Relaxed structures: Rb2SrCdAs2

In Rb2SrCdAs2, every As atom was replaced by P, Sb or Bi. Each began in the structure of Rb2SrCdAs2, and the atoms and the lattice relaxed within its symmetry.

Rb2SrCdAs2 (P-4m2), relaxed in PBEsol (ABINIT):
{"group": "P-4m2", "cell": {"a": 4.9, "c": 8.142}, "sites": [["As", "2g", 0, 0.5, 0.7975], ["Cd", "1b", 0.5, 0.5, 0], ["Rb", "2g", 0, 0.5, 0.3598], ["Sr", "1a", 0, 0, 0]]}

Rb2SrCdAs2 (P-4m2), relaxed in vdW-DF3-opt2 (Quantum ESPRESSO):
{"group": "P-4m2", "cell": {"a": 4.912, "c": 8.148}, "sites": [["As", "2g", 0, 0.5, 0.7941], ["Cd", "1b", 0.5, 0.5, 0], ["Rb", "2g", 0, 0.5, 0.3606], ["Sr", "1a", 0, 0, 0]]}

Rb2SrCdAs2 (P-4m2), relaxed in r2SCAN+D4+SOC (our DFT code):
{"group": "P-4m2", "cell": {"a": 4.941, "c": 8.174}, "sites": [["As", "2g", 0, 0.5, 0.797], ["Cd", "1b", 0.5, 0.5, 0], ["Rb", "2g", 0, 0.5, 0.3612], ["Sr", "1a", 0, 0, 0]]}

Rb2SrCdAs2 (P-4m2), relaxed in WC (SIESTA):
{"group": "P-4m2", "cell": {"a": 4.879, "c": 8.148}, "sites": [["As", "2g", 0, 0.5, 0.7949], ["Cd", "1b", 0.5, 0.5, 0], ["Rb", "2g", 0, 0.5, 0.3579], ["Sr", "1a", 0, 0, 0]]}

Rb2SrCdP2 (P-4m2), relaxed in PBEsol (ABINIT):
{"group": "P-4m2", "cell": {"a": 4.81, "c": 7.924}, "sites": [["Cd", "1b", 0.5, 0.5, 0], ["P", "2g", 0, 0.5, 0.8017], ["Rb", "2g", 0, 0.5, 0.3624], ["Sr", "1a", 0, 0, 0]]}

Rb2SrCdP2 (P-4m2), relaxed in r2SCAN (our DFT code):
{"group": "P-4m2", "cell": {"a": 4.871, "c": 8.001}, "sites": [["Cd", "1b", 0.5, 0.5, 0], ["P", "2g", 0, 0.5, 0.8022], ["Rb", "2g", 0, 0.5, 0.3632], ["Sr", "1a", 0, 0, 0]]}

Rb2SrCdP2 (P-4m2), relaxed in vdW-DF3-opt2 (Quantum ESPRESSO):
{"group": "P-4m2", "cell": {"a": 4.825, "c": 7.949}, "sites": [["Cd", "1b", 0.5, 0.5, 0], ["P", "2g", 0, 0.5, 0.798], ["Rb", "2g", 0, 0.5, 0.3629], ["Sr", "1a", 0, 0, 0]]}

Rb2SrCdP2 (P-4m2), relaxed in r2SCAN+D4+SOC (our DFT code):
{"group": "P-4m2", "cell": {"a": 4.852, "c": 7.97}, "sites": [["Cd", "1b", 0.5, 0.5, 0], ["P", "2g", 0, 0.5, 0.8013], ["Rb", "2g", 0, 0.5, 0.3636], ["Sr", "1a", 0, 0, 0]]}

Rb2SrCdP2 (P-4m2), relaxed in WC (SIESTA):
{"group": "P-4m2", "cell": {"a": 4.794, "c": 7.919}, "sites": [["Cd", "1b", 0.5, 0.5, 0], ["P", "2g", 0, 0.5, 0.7991], ["Rb", "2g", 0, 0.5, 0.3603], ["Sr", "1a", 0, 0, 0]]}

Rb2SrCdSb2 (P-4m2), relaxed in PBEsol (ABINIT):
{"group": "P-4m2", "cell": {"a": 5.123, "c": 8.628}, "sites": [["Cd", "1b", 0.5, 0.5, 0], ["Rb", "2g", 0, 0.5, 0.3542], ["Sb", "2g", 0, 0.5, 0.791], ["Sr", "1a", 0, 0, 0]]}

Rb2SrCdSb2 (P-4m2), relaxed in r2SCAN (our DFT code):
{"group": "P-4m2", "cell": {"a": 5.196, "c": 8.719}, "sites": [["Cd", "1b", 0.5, 0.5, 0], ["Rb", "2g", 0, 0.5, 0.3549], ["Sb", "2g", 0, 0.5, 0.7917], ["Sr", "1a", 0, 0, 0]]}

Rb2SrCdSb2 (P-4m2), relaxed in vdW-DF3-opt2 (Quantum ESPRESSO):
{"group": "P-4m2", "cell": {"a": 5.139, "c": 8.642}, "sites": [["Cd", "1b", 0.5, 0.5, 0], ["Rb", "2g", 0, 0.5, 0.3545], ["Sb", "2g", 0, 0.5, 0.7874], ["Sr", "1a", 0, 0, 0]]}

Rb2SrCdSb2 (P-4m2), relaxed in r2SCAN+D4+SOC (our DFT code):
{"group": "P-4m2", "cell": {"a": 5.172, "c": 8.682}, "sites": [["Cd", "1b", 0.5, 0.5, 0], ["Rb", "2g", 0, 0.5, 0.3553], ["Sb", "2g", 0, 0.5, 0.7905], ["Sr", "1a", 0, 0, 0]]}

Rb2SrCdSb2 (P-4m2), relaxed in WC (SIESTA):
{"group": "P-4m2", "cell": {"a": 5.094, "c": 8.62}, "sites": [["Cd", "1b", 0.5, 0.5, 0], ["Rb", "2g", 0, 0.5, 0.353], ["Sb", "2g", 0, 0.5, 0.7887], ["Sr", "1a", 0, 0, 0]]}

Rb2SrCdBi2 (P-4m2), relaxed in PBEsol (ABINIT):
{"group": "P-4m2", "cell": {"a": 5.198, "c": 8.796}, "sites": [["Bi", "2g", 0, 0.5, 0.7875], ["Cd", "1b", 0.5, 0.5, 0], ["Rb", "2g", 0, 0.5, 0.3519], ["Sr", "1a", 0, 0, 0]]}

Rb2SrCdBi2 (P-4m2), relaxed in r2SCAN (our DFT code):
{"group": "P-4m2", "cell": {"a": 5.268, "c": 8.882}, "sites": [["Bi", "2g", 0, 0.5, 0.788], ["Cd", "1b", 0.5, 0.5, 0], ["Rb", "2g", 0, 0.5, 0.3525], ["Sr", "1a", 0, 0, 0]]}

Rb2SrCdBi2 (P-4m2), relaxed in vdW-DF3-opt2 (Quantum ESPRESSO):
{"group": "P-4m2", "cell": {"a": 5.216, "c": 8.808}, "sites": [["Bi", "2g", 0, 0.5, 0.784], ["Cd", "1b", 0.5, 0.5, 0], ["Rb", "2g", 0, 0.5, 0.3522], ["Sr", "1a", 0, 0, 0]]}

Rb2SrCdBi2 (P-4m2), relaxed in r2SCAN+D4+SOC (our DFT code):
{"group": "P-4m2", "cell": {"a": 5.237, "c": 8.877}, "sites": [["Bi", "2g", 0, 0.5, 0.7854], ["Cd", "1b", 0.5, 0.5, 0], ["Rb", "2g", 0, 0.5, 0.3531], ["Sr", "1a", 0, 0, 0]]}

Rb2SrCdBi2 (P-4m2), relaxed in WC (SIESTA):
{"group": "P-4m2", "cell": {"a": 5.168, "c": 8.772}, "sites": [["Bi", "2g", 0, 0.5, 0.7853], ["Cd", "1b", 0.5, 0.5, 0], ["Rb", "2g", 0, 0.5, 0.3504], ["Sr", "1a", 0, 0, 0]]}

Rb2SrCdSb2 (P-4m2), held on the lattice of Rb2SrCdAs2, relaxed in HSE06 (our DFT code):
{"group": "P-4m2", "cell": {"a": 4.971, "c": 8.233}, "sites": [["Cd", "1b", 0.5, 0.5, 0], ["Rb", "2g", 0, 0.5, 0.3568], ["Sb", "2g", 0, 0.5, 0.7815], ["Sr", "1a", 0, 0, 0]]}

Rb2SrCdSb2 (P-4m2), held on the lattice of Rb2SrCdAs2, relaxed in PBEsol (ABINIT):
{"group": "P-4m2", "cell": {"a": 4.9, "c": 8.142}, "sites": [["Cd", "1b", 0.5, 0.5, 0], ["Rb", "2g", 0, 0.5, 0.3553], ["Sb", "2g", 0, 0.5, 0.7794], ["Sr", "1a", 0, 0, 0]]}

Rb2SrCdSb2 (P-4m2), held on the lattice of Rb2SrCdAs2, relaxed in r2SCAN (our DFT code):
{"group": "P-4m2", "cell": {"a": 4.96, "c": 8.208}, "sites": [["Cd", "1b", 0.5, 0.5, 0], ["Rb", "2g", 0, 0.5, 0.3556], ["Sb", "2g", 0, 0.5, 0.78], ["Sr", "1a", 0, 0, 0]]}

Rb2SrCdSb2 (P-4m2), held on the lattice of Rb2SrCdAs2, relaxed in vdW-DF3-opt2 (Quantum ESPRESSO):
{"group": "P-4m2", "cell": {"a": 4.912, "c": 8.148}, "sites": [["Cd", "1b", 0.5, 0.5, 0], ["Rb", "2g", 0, 0.5, 0.3543], ["Sb", "2g", 0, 0.5, 0.7763], ["Sr", "1a", 0, 0, 0]]}

Rb2SrCdSb2 (P-4m2), held on the lattice of Rb2SrCdAs2, relaxed in r2SCAN+D4+SOC (our DFT code):
{"group": "P-4m2", "cell": {"a": 4.941, "c": 8.174}, "sites": [["Cd", "1b", 0.5, 0.5, 0], ["Rb", "2g", 0, 0.5, 0.3554], ["Sb", "2g", 0, 0.5, 0.7791], ["Sr", "1a", 0, 0, 0]]}

Rb2SrCdSb2 (P-4m2), held on the lattice of Rb2SrCdAs2, relaxed in WC (SIESTA):
{"group": "P-4m2", "cell": {"a": 4.879, "c": 8.147}, "sites": [["Cd", "1b", 0.5, 0.5, 0], ["Rb", "2g", 0, 0.5, 0.3544], ["Sb", "2g", 0, 0.5, 0.7769], ["Sr", "1a", 0, 0, 0]]}
